Computed properties of InPt5Pd2 (I4/mmm)

InPt5Pd2 was modelled from MgPt5Pd2 (I4/mmm) by replacing Mg by In.

r2SCAN: meta-GGA DFT (our DFT code), gave the structure
HSE06: hybrid DFT (our DFT code), relaxed for itself
LDA+SOC: plane-wave DFT (our DFT code), relaxed for itself
MACE-MPA-0: machine-learned potential, relaxed for itself

Computing times, on virtual CPUs of a shared AMD EPYC server
Method | k-points | One run
r2SCAN (our DFT code) | 9×9×9 | 78 s on 1 CPU
r2SCAN (VASP) | 9×9×9 | not given
LDA+SOC (our DFT code) | 9×9×9 | 74 s on 2 CPUs
r2SCAN+SOC (our DFT code) | 9×9×9 | 76 s on 6 CPUs
HSE06 (our DFT code) | 7×7×7 | 44 s on 8 CPUs
MACE-MPA-0 | n/a | under 1 s on 1 CPU
PBEsol+DMFT (w2dynamics) | 10×10×10 | not given
One run is the wall time to compute the 8-atom cell from scratch, at fixed geometry with those k-points, plus any analysis of its bands, orbitals and charges, which differs between methods. DMFT's k-points and times are for primitive cells, which can have fewer atoms, and one run covers its bands and all the iterations of its loop.

HSE06 tends to make a metal's bands too wide and its moments too large, so a GGA is often nearer to measurement. The density of states is a broadened average over interpolated bands, and can be 20% or more from the value at the Fermi level itself.

The crystal is tetragonal (I4/mmm). Its primitive cell in extended XYZ format, in Å:
8
Lattice="0 -3.982 0 -3.982 0 0 1.991 -1.991 -7.8827" pbc="T T T"
In 0 0 0
Pd -1.991 -1.991 -3.896
Pd 0 -3.982 -3.987
Pt -1.991 -1.991 0
Pt -1.991 -3.982 -5.893
Pt 0 -1.991 -1.99
Pt 0 -1.991 -5.893
Pt -1.991 -3.982 -1.99

At 0 K, MACE-MPA-0 finds no imaginary vibration in a supercell of 32 atoms.

Property | r2SCAN | HSE06 | LDA+SOC | MACE-MPA-0
Formation energy (eV/atom) | −0.237 | −0.287 | −0.182 | −0.189
Volume per atom (Å³) | 15.62 | 15.52 | 15.00 | 16.02
Bulk modulus (GPa) | n/a | n/a | n/a | 192
Density of states at E_F (states/eV per atom) | 1.06 | 0.69 | 1.08 | n/a

It has no band gap in r2SCAN, and the states at the Fermi level are mainly Pt d and Pd d. It has none in HSE06 either. Dynamical mean-field theory (PBEsol+DMFT in w2dynamics; U = 5.1 eV and J = 0.7 eV on Pd d) describes the paramagnet at 600 K. Such results depend on U and J. The paramagnet is a Fermi liquid. It has a mass enhancement of 1.0 and no large unscreened d moment.